Relaxed structures: Ga5AlN4P2

In Ga5AlN4P2, every Ga atom was replaced by B or In. Each began in the structure of Ga5AlN4P2, and the atoms and the lattice relaxed within its symmetry.

Ga5AlN4P2 (R3), relaxed in PBEsol (VASP):
{"group": "R3", "cell": {"a": 5.865, "c": 16.693}, "sites": [["Al", "3a", 0, 0, 0.5238], ["Ga", "3a", 0, 0, 0.1644], ["Ga", "3a", 0, 0, 0.8382], ["Ga", "9b", 0.0168, 0.7111, 0.9917], ["N", "3a", 0, 0, 0.0406], ["N", "9b", 0.0018, 0.6626, 0.5407], ["P", "3a", 0, 0, 0.3844], ["P", "3a", 0, 0, 0.7013]]}

Ga5AlN4P2 (R3), relaxed in rMS-RPBEl (VASP):
{"group": "R3", "cell": {"a": 5.911, "c": 16.823}, "sites": [["Al", "3a", 0, 0, 0.522], ["Ga", "3a", 0, 0, 0.165], ["Ga", "3a", 0, 0, 0.8392], ["Ga", "9b", 0.0136, 0.7097, 0.9919], ["N", "3a", 0, 0, 0.04], ["N", "9b", 0.0011, 0.6702, 0.8743], ["P", "3a", 0, 0, 0.3826], ["P", "3a", 0, 0, 0.7025]]}

Ga5AlN4P2 (R3), relaxed in r2SCANh (VASP):
{"group": "R3", "cell": {"a": 5.863, "c": 16.712}, "sites": [["Al", "3a", 0, 0, 0.4783], ["Ga", "3a", 0, 0, 0.161], ["Ga", "3a", 0, 0, 0.8353], ["Ga", "9b", 0.042, 0.6805, 0.6748], ["N", "3a", 0, 0, 0.9596], ["N", "9b", 0.0036, 0.6683, 0.7924], ["P", "3a", 0, 0, 0.2971], ["P", "3a", 0, 0, 0.617]]}

B5AlN4P2 (R3), relaxed in PBEsol (VASP):
{"group": "R3", "cell": {"a": 4.951, "c": 14.886}, "sites": [["Al", "3a", 0, 0, 0.4762], ["B", "3a", 0, 0, 0.1583], ["B", "3a", 0, 0, 0.8079], ["B", "9b", 0.0545, 0.6786, 0.6779], ["N", "3a", 0, 0, 0.9794], ["N", "9b", 0, 0.6125, 0.4563], ["P", "3a", 0, 0, 0.2979], ["P", "3a", 0, 0, 0.6277]]}

B5AlN4P2 (R3), relaxed in rMS-RPBEl (VASP):
{"group": "R3", "cell": {"a": 4.976, "c": 15.228}, "sites": [["Al", "3a", 0, 0, 0.5205], ["B", "3a", 0, 0, 0.1973], ["B", "3a", 0, 0, 0.8421], ["B", "9b", 0.0095, 0.7194, 0.9893], ["N", "3a", 0, 0, 0.0176], ["N", "9b", 0.0505, 0.7157, 0.8771], ["P", "3a", 0, 0, 0.3709], ["P", "3a", 0, 0, 0.7023]]}

B5AlN4P2 (R3), relaxed in r2SCANh (VASP):
{"group": "R3", "cell": {"a": 4.939, "c": 15.155}, "sites": [["Al", "3a", 0, 0, 0.5206], ["B", "3a", 0, 0, 0.1974], ["B", "3a", 0, 0, 0.8424], ["B", "9b", 0.0096, 0.7194, 0.9893], ["N", "3a", 0, 0, 0.0169], ["N", "9b", 0.0502, 0.7149, 0.877], ["P", "3a", 0, 0, 0.3714], ["P", "3a", 0, 0, 0.7024]]}

In5AlN4P2 (R3), relaxed in PBEsol (VASP):
{"group": "R3", "cell": {"a": 6.296, "c": 18.283}, "sites": [["Al", "3a", 0, 0, 0.4792], ["In", "3a", 0, 0, 0.1598], ["In", "3a", 0, 0, 0.8388], ["In", "9b", 0.0339, 0.6832, 0.6757], ["N", "3a", 0, 0, 0.9607], ["N", "9b", 0.0031, 0.6908, 0.4606], ["P", "3a", 0, 0, 0.2935], ["P", "3a", 0, 0, 0.6093]]}

In5AlN4P2 (R3), relaxed in rMS-RPBEl (VASP):
{"group": "R3", "cell": {"a": 6.368, "c": 18.449}, "sites": [["Al", "3a", 0, 0, 0.5195], ["In", "3a", 0, 0, 0.1616], ["In", "3a", 0, 0, 0.8413], ["In", "9b", 0.0137, 0.6987, 0.9912], ["N", "3a", 0, 0, 0.0391], ["N", "9b", 0.0264, 0.6696, 0.206], ["P", "3a", 0, 0, 0.3893], ["P", "3a", 0, 0, 0.7076]]}
